Relaxed structures: Sn2Ge7Si

In Sn2Ge7Si, every Ge atom was replaced by C or Pb. Each began in the structure of Sn2Ge7Si, and the atoms and the lattice relaxed within its symmetry.

Sn2Ge7Si (Cm), relaxed in r2SCAN (VASP):
{"group": "Cm", "cell": {"a": 21.445, "b": 4.117, "c": 5.821, "beta": 105.71}, "sites": [["Ge", "2a", 0.0062, 0.5, 0.767], ["Ge", "2a", 0.0069, 0, 0.0076], ["Ge", "2a", 0.101, 0.5, 0.6044], ["Ge", "2a", 0.1021, 0, 0.3621], ["Ge", "2a", 0.1937, 0.5, 0.9659], ["Ge", "2a", 0.2914, 0, 0.5178], ["Ge", "2a", 0.4066, 0.5, 0.1331], ["Si", "2a", 0.1941, 0, 0.1963], ["Sn", "2a", 0.2963, 0.5, 0.7955], ["Sn", "2a", 0.4018, 0, 0.4003]]}

Sn2Ge7Si (Cm), relaxed in PBEsol (VASP):
{"group": "Cm", "cell": {"a": 21.417, "b": 4.109, "c": 5.815, "beta": 105.72}, "sites": [["Ge", "2a", 0.0062, 0.5, 0.7668], ["Ge", "2a", 0.0071, 0, 0.0075], ["Ge", "2a", 0.1011, 0.5, 0.6041], ["Ge", "2a", 0.1021, 0, 0.3625], ["Ge", "2a", 0.1936, 0.5, 0.9661], ["Ge", "2a", 0.2912, 0, 0.5174], ["Ge", "2a", 0.4067, 0.5, 0.1326], ["Si", "2a", 0.194, 0, 0.1957], ["Sn", "2a", 0.2963, 0.5, 0.7963], ["Sn", "2a", 0.4017, 0, 0.4009]]}

Sn2C7Si (Cm), relaxed in PBEsol (VASP):
{"group": "Cm", "cell": {"a": 16.509, "b": 3.041, "c": 4.17, "beta": 104.3}, "sites": [["C", "2a", 0.0166, 0, 0.0463], ["C", "2a", 0.0239, 0.5, 0.8274], ["C", "2a", 0.0882, 0, 0.3862], ["C", "2a", 0.0923, 0.5, 0.6252], ["C", "2a", 0.1712, 0.5, 0.9096], ["C", "2a", 0.2878, 0, 0.4476], ["C", "2a", 0.4282, 0.5, 0.0988], ["Si", "2a", 0.1812, 0, 0.1797], ["Sn", "2a", 0.2949, 0.5, 0.8018], ["Sn", "2a", 0.4156, 0, 0.4274]]}

Sn2Pb7Si (Cm), relaxed in PBEsol (VASP):
{"group": "Cm", "cell": {"a": 24.609, "b": 4.709, "c": 6.683, "beta": 105.67}, "sites": [["Pb", "2a", 0.0081, 0, 0.009], ["Pb", "2a", 0.1004, 0.5, 0.6098], ["Pb", "2a", 0.1142, 0, 0.3564], ["Pb", "2a", 0.2012, 0.5, 0.9829], ["Pb", "2a", 0.2915, 0, 0.5409], ["Pb", "2a", 0.401, 0.5, 0.1394], ["Pb", "2a", 0.492, 0, 0.7281], ["Si", "2a", 0.2034, 0, 0.1999], ["Sn", "2a", 0.2972, 0.5, 0.8011], ["Sn", "2a", 0.3911, 0, 0.3825]]}
